Relaxed structures: ReFe3

In ReFe3, one Re atom in 6 was replaced by Ti, Cr or Mo. All runs used one cell of 24 atoms, in which the atoms and the lattice relaxed.

Ti substituting for Re in ReFe3 (P63/mmc), 1 in 6, spin-polarized, relaxed in PBE (VASP):
{"group": "R32", "cell": {"a": 8.806, "c": 12.208}, "sites": [["Fe", "9d", 0, 0.1705, 0], ["Fe", "9e", 0, 0.4958, 0.5], ["Fe", "18f", 0.0005, 0.1727, 0.6692], ["Fe", "18f", 0.0017, 0.4966, 0.8327], ["Re", "6c", 0, 0, 0.1678], ["Re", "9d", 0, 0.6649, 0], ["Ti", "3b", 0, 0, 0.5]]}

Cr substituting for Re in ReFe3 (P63/mmc), 1 in 6, spin-polarized, relaxed in PBE (VASP):
{"group": "R32", "cell": {"a": 8.772, "c": 12.116}, "sites": [["Cr", "3a", 0, 0, 0], ["Fe", "9d", 0, 0.4952, 0], ["Fe", "9e", 0, 0.1711, 0.5], ["Fe", "18f", 0.0001, 0.1689, 0.1652], ["Fe", "18f", 0.0027, 0.4971, 0.6664], ["Re", "6c", 0, 0, 0.3331], ["Re", "9e", 0, 0.6663, 0.5]]}

Mo substituting for Re in ReFe3 (P63/mmc), 1 in 6, spin-polarized, relaxed in PBE (VASP):
{"group": "R32", "cell": {"a": 8.812, "c": 12.168}, "sites": [["Fe", "9d", 0, 0.4963, 0], ["Fe", "9e", 0, 0.1704, 0.5], ["Fe", "18f", 0.0003, 0.172, 0.1675], ["Fe", "18f", 0.0013, 0.4965, 0.3331], ["Mo", "3a", 0, 0, 0], ["Re", "6c", 0, 0, 0.3329], ["Re", "9e", 0, 0.6658, 0.5]]}
